Relaxed structures: MnFe4Pd2Ni3

In MnFe4Pd2Ni3, every Pd atom was replaced by Co or Pt. Each began in the structure of MnFe4Pd2Ni3, and the atoms and the lattice relaxed within its symmetry.

MnFe4Co2Ni3 (P4mm), held on the lattice of MnFe4Pd2Ni3, spin-polarized, relaxed in PBE (VASP):
{"group": "P4mm", "cell": {"a": 2.647, "c": 17.937}, "sites": [["Co", "1b", 0.5, 0.5, 0.5034], ["Co", "1b", 0.5, 0.5, 0.6924], ["Fe", "1a", 0, 0, 0], ["Fe", "1a", 0, 0, 0.202], ["Fe", "1a", 0, 0, 0.4043], ["Fe", "1a", 0, 0, 0.598], ["Mn", "1a", 0, 0, 0.7956], ["Ni", "1b", 0.5, 0.5, 0.1009], ["Ni", "1b", 0.5, 0.5, 0.3034], ["Ni", "1b", 0.5, 0.5, 0.9]]}
